Computed properties of GaAl5P3Sb3 (Cm)

The starting structure is that of AlSb (F-43m), with 1/6 of the Al replaced by Ga and 1/2 of the Sb replaced by P in one ordered arrangement.

We optimised the atoms and lattice with plane-wave LDA in VASP, keeping the symmetry. For comparison we relaxed it with the machine-learned potential PET-OMat-S.

Computing times, on virtual CPUs of a shared server
Method | k-points | One run
LDA (VASP) | 6×4×6 | 3.7 min on 2 CPUs
PET-OMat-S | n/a | under 1 s on 1 CPU
One run is the wall time to compute the 12-atom cell from scratch, at fixed geometry with those k-points, plus any analysis of its bands, orbitals and charges, which differs between methods.

The formation energy's elemental references include orthorhombic P.

The crystal is monoclinic (Cm). Its primitive cell in fractional coordinates:
a, b, c = 4.085, 7.102, 10.783 Å; α, β, γ = 108.93°, 100.92°, 90°
Al 0.4977 0.4743 0.9953
Al 0.3363 0.0237 0.6725
Al 0.1635 0.475 0.3269
Al 0.8303 0.475 0.6605
Al 0.669 0.0246 0.3381
P 0.4585 0.1228 0.9172
P 0.1244 0.1236 0.2488
P 0.7916 0.1235 0.5833
Ga 0.002 0.0186 0.0041
Sb 0.9587 0.6278 0.9174
Sb 0.2921 0.6299 0.5841
Sb 0.6259 0.6313 0.2517

Ga has 3 P at 2.45 and 1 Sb at 2.62 Å.

At 0 K, LDA finds no imaginary vibration at the zone centre.

Method | Formation energy (eV/atom) | Volume per atom (Å³) | Bulk modulus (GPa) | Highest TO phonon at Γ (cm⁻¹)
LDA | −0.255 | 24.16 | 67 | 422
PET-OMat-S | −0.277 | 25.35 | 58 | 406

It has no band gap in LDA.